Crystal record: BaAuSn (P63/mmc)

This crystal was modelled from BaAuSn (P-6m2) by relaxing it anew from a structure of space group P63/mmc.

Method
Our DFT code relaxed the cell in PBEsol, with our DFT code's soft PAW datasets, plane waves to 420 eV, Gaussian smearing of 0.1 eV. That geometry also served for the hybrid HSE06 (our DFT code). A copy was also relaxed with the machine-learned potential PET-OMat-S and LDA (VASP).

Computing times, on virtual CPUs of a shared AMD EPYC server
Method | k-points | One run
PBEsol (our DFT code) | 9×9×4 | 34 s on 1 CPU
LDA (VASP) | 9×9×4 | not given
r2SCAN (GPAW) | 9×9×4 | not given
HSE06 (our DFT code) | 9×9×4 | 43 s on 8 CPUs
PET-OMat-S | n/a | under 1 s on 1 CPU
One run is the wall time to compute the 6-atom cell from scratch, at fixed geometry with those k-points, plus any analysis of its bands, orbitals and charges, which differs between methods.

HSE06 tends to make a metal's bands too wide and its moments too large, so a GGA is often nearer to measurement. The density of states is a broadened average over interpolated bands, and can be 20% or more from the value at the Fermi level itself.

Structure
The crystal is hexagonal (P63/mmc). Its primitive cell in POSCAR format:
BaAuSn
1.0
4.6936 0 0
-2.3468 4.0648 0
0 0 9.6628
Sn Ba Au
2 2 2
Direct
0.3333 0.6667 0.75
0.6667 0.3333 0.25
0 0 0
0 0 0.5
0.3333 0.6667 0.25
0.6667 0.3333 0.75

Properties
Property | PBEsol | HSE06 | PET-OMat-S | LDA
Formation energy (eV/atom) | −0.693 | n/a | −0.708 | −0.710
Volume per atom (Å³) | 30.72 | n/a | 33.03 | 29.75
Bulk modulus (GPa) | 47 | n/a | 39 | n/a
Density of states at E_F (states/eV per atom) | 1.09 | 1.00 | n/a | 1.08
Shear modulus (GPa) | 16 | n/a | 14 | n/a
Debye temperature from elasticity (K) | 150 | n/a | 142 | n/a
Highest phonon at Γ (cm⁻¹) | 155 | n/a | 146 | n/a

It has no band gap in PBEsol. It has none in HSE06 either.

Stability
At 0 K, PBEsol finds no imaginary vibration at the zone centre. In PBEsol another structure, of space group Pnma, lies 38 meV/atom lower.